Relaxed structures: PtSeTe

One point defect at a time was put into PtSeTe: Te-on-Se antisite; Te vacancy; F interstitial. The perfect cell has 27 atoms. Its lattice was held, and the atoms relaxed.

A neutral Te-on-Se antisite in PtSeTe (P3m1), 27-atom cell, relaxed in PBE+D3(BJ) (VASP):
{"group": "R3m", "cell": {"a": 11.764, "c": 14.712}, "sites": [["Pt", "9b", 0.2209, 0.4418, 0.9974], ["Pt", "9b", 0.222, 0.111, 0.6636], ["Pt", "9b", 0.2222, 0.4444, 0.664], ["Se", "3a", 0, 0, 0.5787], ["Se", "3a", 0, 0, 0.9118], ["Se", "18c", 0.001, 0.3334, 0.5785], ["Te", "3a", 0, 0, 0.2401], ["Te", "9b", 0.1107, 0.5553, 0.0914], ["Te", "9b", 0.1108, 0.2217, 0.0916], ["Te", "9b", 0.1109, 0.2219, 0.7581]]}

A neutral Te vacancy in PtSeTe (P3m1), 27-atom cell, relaxed in PBE+D3(BJ) (VASP):
{"group": "R3m", "cell": {"a": 11.764, "c": 14.712}, "sites": [["Pt", "9b", 0.1095, 0.5547, 0.1075], ["Pt", "9b", 0.1101, 0.2203, 0.7706], ["Pt", "9b", 0.1107, 0.2214, 0.1109], ["Se", "9b", 0.2131, 0.1066, 0.024], ["Se", "9b", 0.2164, 0.1082, 0.6917], ["Se", "9b", 0.2216, 0.4431, 0.0243], ["Te", "3a", 0, 0, 0.2062], ["Te", "3a", 0, 0, 0.5345], ["Te", "18c", 0.0013, 0.328, 0.8673]]}

A neutral F interstitial in PtSeTe (P3m1), 27-atom cell, relaxed in PBE+D3(BJ) (VASP):
{"group": "R3m", "cell": {"a": 11.764, "c": 14.712}, "sites": [["F", "3a", 0, 0, 0.0539], ["Pt", "3a", 0, 0, 0.2292], ["Pt", "3a", 0, 0, 0.5533], ["Pt", "3a", 0, 0, 0.8713], ["Pt", "18c", 0.0017, 0.3344, 0.2194], ["Se", "9b", 0.1046, 0.5523, 0.4633], ["Se", "9b", 0.109, 0.5545, 0.8075], ["Se", "9b", 0.1107, 0.2214, 0.4679], ["Te", "9b", 0.2188, 0.1094, 0.9734], ["Te", "9b", 0.2203, 0.4405, 0.9827], ["Te", "9b", 0.2215, 0.1107, 0.6481]]}
